Relaxed structures: LaYH2O4

In LaYH2O4, every La atom was replaced by Gd, Yb or Bi. Each began in the structure of LaYH2O4, and the atoms and the lattice relaxed within its symmetry.

LaYH2O4 (Pm), relaxed in PBE (SIESTA):
{"group": "Pm", "cell": {"a": 4.396, "b": 3.808, "c": 6.246, "beta": 107.83}, "sites": [["H", "1a", 0.9926, 0, 0.1018], ["H", "1b", 0.0399, 0.5, 0.9606], ["La", "1a", 0.3227, 0, 0.6805], ["O", "1a", 0.746, 0, 0.5168], ["O", "1a", 0.7587, 0, 0.0652], ["O", "1b", 0.2217, 0.5, 0.4304], ["O", "1b", 0.2573, 0.5, 0.948], ["Y", "1b", 0.6611, 0.5, 0.2967]]}

YBiH2O4 (Pm), relaxed in PBE (SIESTA):
{"group": "Pm", "cell": {"a": 4.409, "b": 3.722, "c": 6.279, "beta": 107.99}, "sites": [["Bi", "1a", 0.3194, 0, 0.6786], ["H", "1a", 0.9902, 0, 0.0834], ["H", "1b", 0.0262, 0.5, 0.9475], ["O", "1a", 0.7543, 0, 0.5251], ["O", "1a", 0.7647, 0, 0.0779], ["O", "1b", 0.2268, 0.5, 0.4345], ["O", "1b", 0.2528, 0.5, 0.9566], ["Y", "1b", 0.6657, 0.5, 0.2965]]}

YbYH2O4 (Pm), held on the lattice of LaYH2O4, relaxed in PBEsol (VASP):
{"group": "Pm", "cell": {"a": 4.341, "b": 3.742, "c": 6.158, "beta": 108.18}, "sites": [["H", "1a", 0.9603, 0, 0.0637], ["H", "1b", 0.029, 0.5, 0.9168], ["O", "1a", 0.7333, 0, 0.0605], ["O", "1a", 0.7672, 0, 0.5511], ["O", "1b", 0.2433, 0.5, 0.4661], ["O", "1b", 0.2609, 0.5, 0.9335], ["Y", "1b", 0.6723, 0.5, 0.3194], ["Yb", "1a", 0.3336, 0, 0.6888]]}
